Relaxed structures: KNa4Cl5

One point defect at a time was put into KNa4Cl5: Cl vacancy (site 1 of 3); Na interstitial; O interstitial. The perfect cell has 30 atoms. Its lattice was held, and the atoms relaxed.

KNa4Cl5 (C2/m), relaxed in r2SCAN (VASP):
{"group": "C2/m", "cell": {"a": 6.992, "b": 4.037, "c": 16.823, "beta": 97.96}, "sites": [["Cl", "2d", 0, 0.5, 0.5], ["Cl", "4i", 0.1027, 0, 0.3095], ["Cl", "4i", 0.206, 0.5, 0.1196], ["K", "2a", 0, 0, 0], ["Na", "4i", 0.0963, 0.5, 0.7855], ["Na", "4i", 0.1986, 0, 0.5955]]}

KNa4Cl5 (started in C2/m), relaxed in PBE (VASP) (doubtful: it relaxed to a cell whose proportions differ from the given one's by over 8%):
{"group": "R-3m", "cell": {"a": 4.113, "c": 50.735}, "sites": [["Cl", "3b", 0, 0, 0.5], ["Cl", "6c", 0, 0, 0.103], ["Cl", "6c", 0, 0, 0.2939], ["K", "3a", 0, 0, 0], ["Na", "6c", 0, 0, 0.1985], ["Na", "6c", 0, 0, 0.4044]]}

A neutral Cl vacancy (site 1 of 3) in KNa4Cl5 (C2/m), 30-atom cell, spin-polarized, relaxed in r2SCAN (VASP):
29
Lattice="-6.0557 -3.4962 0 0 -6.9925 0 2.0186 1.1654 16.661" pbc="T T T"
Cl -2.013 -5.814 1.995
Cl -4.039 -2.332 1.997
Cl 0.014 -2.333 1.995
Na -4.027 -4.656 3.573
Na 0.009 -4.656 3.573
Na -2.008 -1.159 3.567
Cl -4.031 -6.991 5.162
Cl -2.014 -3.492 5.162
Cl 0.003 0.001 5.163
Na -2.019 -5.827 6.738
Na -4.036 -2.33 6.739
Na 0 -2.331 6.738
Cl -4.036 -4.662 8.335
Cl 0 -4.661 8.335
Cl -2.018 -1.165 8.334
Na -4.037 -6.993 9.918
Na -2.019 -3.496 9.918
Na 0.001 0 9.917
Cl -2.019 -5.833 11.507
Cl -4.048 -2.337 11.508
Cl -0.006 -2.328 11.507
Na -4.043 -4.673 13.083
Na -0.013 -4.661 13.083
Na -2.036 -1.175 13.087
Cl -4.043 -6.996 14.659
Cl -2.025 -3.5 14.659
K -2.003 -5.836 16.652
K 0 -2.313 16.652
K 2.007 1.159 16.657

A neutral Cl vacancy (site 1 of 3) in KNa4Cl5 (C2/m), 30-atom cell, spin-polarized, relaxed in PBE (VASP) (doubtful: it relaxed to a cell whose proportions differ from the given one's by over 8%):
29
Lattice="-6.1697 -3.5621 0 0 -7.1242 0 2.0566 1.1874 16.9116" pbc="T T T"
K -4.104 -7.131 -0.001
K -2.058 -3.551 -0.001
K -0.007 -0.004 0.004
Cl -2.057 -5.93 2.005
Cl -4.118 -2.378 2.007
Cl 0.006 -2.379 2.005
Na -0.001 -4.75 3.61
Na -4.114 -4.75 3.61
Na -2.057 -1.187 3.605
Cl -4.112 -7.125 5.23
Cl -2.057 -3.561 5.23
Cl -0.002 -0.001 5.231
Na -2.057 -5.937 6.837
Na -4.113 -2.375 6.836
Na -0.001 -2.375 6.837
Cl -4.112 -4.75 8.46
Cl 0 -4.749 8.46
Cl -2.057 -1.188 8.46
Na -4.112 -7.124 10.062
Na -2.056 -3.561 10.062
Na 0 0 10.066
Cl -2.046 -5.942 11.694
Cl -4.122 -2.38 11.695
Cl 0 -2.363 11.694
Na -4.092 -4.763 13.291
Na -0.001 -4.725 13.291
Na -2.075 -1.198 13.295
Cl -4.114 -7.125 14.91
Cl -2.058 -3.563 14.91

A neutral Na interstitial in KNa4Cl5 (C2/m), 30-atom cell, spin-polarized, relaxed in r2SCAN (VASP):
31
Lattice="-6.0557 -3.4962 0 0 -6.9925 0 2.0186 1.1654 16.661" pbc="T T T"
K -5.996 -3.542 0.243
K -1.963 -3.534 0.243
K -3.978 -7.034 0.396
Cl -1.929 -5.85 2.21
Cl -3.972 -2.393 2.213
Cl 0.044 -2.356 2.213
Na -3.954 -4.692 3.711
Na 0.08 -4.691 3.71
Na -1.938 -1.191 3.711
Cl -3.964 -7.025 5.21
Cl -1.946 -3.531 5.219
Cl 0.071 -0.033 5.219
Na -1.947 -5.861 6.72
Na -3.968 -2.365 6.718
Na 0.07 -2.367 6.718
Cl -3.983 -4.696 8.23
Cl 0.075 -4.694 8.233
Cl -1.956 -1.214 8.23
Na -3.944 -7.014 9.734
Na -1.963 -3.562 9.735
Na 0.036 -0.031 9.735
Cl -1.946 -5.86 11.258
Cl -3.974 -2.368 11.267
Cl 0.064 -2.37 11.267
Na 0.53 -4.431 12.95
Na -4.445 -4.42 12.951
Na -1.948 -1.752 12.951
Na -1.974 -5.876 13.808
Cl -3.971 -7.029 14.95
Cl -1.962 -3.56 14.932
Cl 0.038 -0.032 14.932

A neutral Na interstitial in KNa4Cl5 (C2/m), 30-atom cell, spin-polarized, relaxed in PBE (VASP) (doubtful: it relaxed to a cell whose proportions differ from the given one's by over 8%):
31
Lattice="-6.1697 -3.5621 0 0 -7.1242 0 2.0566 1.1874 16.9116" pbc="T T T"
K -6.103 -3.602 0.238
K -1.991 -3.599 0.238
K -4.047 -7.163 0.419
Cl -1.964 -5.96 2.212
Cl -4.047 -2.443 2.214
Cl 0.041 -2.398 2.214
Na -4.047 -4.785 3.754
Na 0.065 -4.789 3.753
Na -1.988 -1.227 3.754
Cl -4.045 -7.161 5.27
Cl -1.99 -3.602 5.286
Cl 0.065 -0.037 5.286
Na -1.99 -5.975 6.818
Na -4.046 -2.413 6.815
Na 0.067 -2.413 6.815
Cl -4.057 -4.783 8.355
Cl 0.08 -4.78 8.354
Cl -1.991 -1.237 8.355
Na -4.016 -7.144 9.885
Na -1.989 -3.634 9.88
Na 0.038 -0.021 9.88
Cl -1.984 -5.971 11.43
Cl -4.047 -2.413 11.462
Cl 0.066 -2.414 11.462
Na 0.584 -4.489 13.158
Na -1.991 -1.83 13.156
Na 1.599 -0.924 13.156
Na -1.996 -5.978 14.014
Cl -4.022 -7.148 15.198
Cl -1.989 -3.635 15.195
Cl 0.037 -0.02 15.195

A neutral O interstitial in KNa4Cl5 (C2/m), 30-atom cell, relaxed in r2SCAN (VASP):
31
Lattice="-6.0557 -3.4962 0 0 -6.9925 0 2.0186 1.1654 16.661" pbc="T T T"
O -2.041 -5.837 0.777
Cl -4.042 -9.325 1.965
Cl -0.006 -2.33 1.965
Cl -2.018 -5.824 2.431
Na -4.186 -4.574 3.608
Na 0.161 -4.566 3.593
Na -2.019 -1.335 3.608
Cl -4.002 -6.97 5.174
Cl -0.037 -6.968 5.17
Cl -2.018 -3.537 5.17
Na -4.033 -9.319 6.769
Na -2.014 -5.822 6.775
Na 0.004 -2.326 6.769
Cl -4.046 -4.66 8.289
Cl -0.002 -4.66 8.29
Cl -2.024 -1.17 8.289
Na -4.051 -6.998 9.879
Na -0.014 -6.997 9.879
Na -2.032 -3.502 9.879
Cl -4.054 -9.33 11.404
Cl -2.034 -5.833 11.403
Cl -0.017 -2.339 11.404
Na -2.035 -8.166 12.996
Na -4.054 -4.668 12.996
Na -0.015 -4.668 13.008
Cl -4.055 -7 14.508
Cl -0.018 -7.002 14.51
Cl -2.038 -3.503 14.51
K -2.079 -5.86 16.499
K -4.012 -2.361 16.504
K -0.016 -2.291 16.504

A neutral O interstitial in KNa4Cl5 (C2/m), 30-atom cell, relaxed in PBE (VASP) (doubtful: it relaxed to a cell whose proportions differ from the given one's by over 8%):
31
Lattice="-6.1697 -3.5621 0 0 -7.1242 0 2.0566 1.1874 16.9116" pbc="T T T"
O -2.065 -5.939 0.817
Cl -4.122 -9.502 1.972
Cl -0.009 -2.377 1.972
Cl -2.066 -5.939 2.481
Na -4.291 -4.655 3.644
Na 0.159 -4.655 3.644
Na -2.066 -1.385 3.644
Cl -4.091 -7.109 5.239
Cl -0.041 -7.109 5.239
Cl -2.066 -3.601 5.239
Na -4.122 -9.502 6.866
Na -2.066 -5.94 6.862
Na -0.01 -2.377 6.866
Cl -4.125 -4.75 8.412
Cl -0.006 -4.75 8.41
Cl -2.066 -1.193 8.412
Na -4.122 -7.127 10.034
Na -0.009 -7.126 10.034
Na -2.065 -3.565 10.034
Cl -4.124 -9.5 11.581
Cl -2.063 -5.938 11.58
Cl -0.009 -2.38 11.581
Na -2.065 -8.314 13.196
Na -4.122 -4.752 13.196
Na -0.008 -4.752 13.221
Cl -4.11 -7.12 14.745
Cl -2.077 -3.558 14.745
Cl -0.009 -0.015 14.745
K -2.087 -5.952 16.749
K -4.1 -2.39 16.748
K -0.009 -2.352 16.748
